Relaxed structures: WMoSSe3

One point defect at a time was put into WMoSSe3: S vacancy (next to 3 Mo); Mo-on-Se antisite (site 3 of 6). The perfect cell has 36 atoms. Its lattice was held, and the atoms relaxed.

WMoSSe3 (P3m1), relaxed in rev-vdW-DF2 (VASP):
{"group": "P3m1", "cell": {"a": 3.268, "c": 25.779}, "sites": [["Mo", "1b", "1/3", "2/3", 0.8774], ["Mo", "1c", "2/3", "1/3", 0.1219], ["S", "1b", "1/3", "2/3", 0.0628], ["S", "1c", "2/3", "1/3", 0.437], ["Se", "1b", "1/3", "2/3", 0.1879], ["Se", "1b", "1/3", "2/3", 0.5572], ["Se", "1b", "1/3", "2/3", 0.6891], ["Se", "1c", "2/3", "1/3", 0.3112], ["Se", "1c", "2/3", "1/3", 0.8119], ["Se", "1c", "2/3", "1/3", 0.943], ["W", "1b", "1/3", "2/3", 0.3775], ["W", "1c", "2/3", "1/3", 0.6231]]}

A neutral S vacancy (next to 3 Mo) in WMoSSe3 (P3m1), 36-atom cell, relaxed in rev-vdW-DF2 (VASP):
{"group": "P31m", "cell": {"a": 5.66, "c": 25.779}, "sites": [["Mo", "1a", 0, 0, 0.122], ["Mo", "2b", "1/3", "2/3", 0.1219], ["Mo", "3c", 0, 0.6581, 0.8788], ["S", "2b", "1/3", "2/3", 0.938], ["S", "3c", 0, 0.6665, 0.563], ["Se", "1a", 0, 0, 0.3105], ["Se", "1a", 0, 0, 0.4425], ["Se", "1a", 0, 0, 0.8168], ["Se", "2b", "1/3", "2/3", 0.3105], ["Se", "2b", "1/3", "2/3", 0.4425], ["Se", "2b", "1/3", "2/3", 0.812], ["Se", "3c", 0, 0.6666, 0.1875], ["Se", "3c", 0, 0.6669, 0.0564], ["Se", "3c", 0, 0.6671, 0.6887], ["W", "1a", 0, 0, 0.6223], ["W", "2b", "1/3", "2/3", 0.6224], ["W", "3c", 0, 0.6667, 0.3765]]}

A neutral Mo-on-Se antisite (site 3 of 6) in WMoSSe3 (P3m1), 36-atom cell, spin-polarized, relaxed in rev-vdW-DF2 (VASP):
{"group": "P31m", "cell": {"a": 5.66, "c": 25.779}, "sites": [["Mo", "1a", 0, 0, 0.0445], ["Mo", "1a", 0, 0, 0.8821], ["Mo", "2b", "1/3", "2/3", 0.883], ["Mo", "3c", 0, 0.3174, 0.1184], ["S", "1a", 0, 0, 0.5647], ["S", "2b", "1/3", "2/3", 0.5647], ["S", "3c", 0, 0.3298, 0.9418], ["Se", "1a", 0, 0, 0.1865], ["Se", "1a", 0, 0, 0.6906], ["Se", "2b", "1/3", "2/3", 0.0525], ["Se", "2b", "1/3", "2/3", 0.1831], ["Se", "2b", "1/3", "2/3", 0.6905], ["Se", "3c", 0, 0.3332, 0.4416], ["Se", "3c", 0, 0.3336, 0.3096], ["Se", "3c", 0, 0.3348, 0.8167], ["W", "1a", 0, 0, 0.3756], ["W", "2b", "1/3", "2/3", 0.3757], ["W", "3c", 0, 0.3333, 0.6242]]}
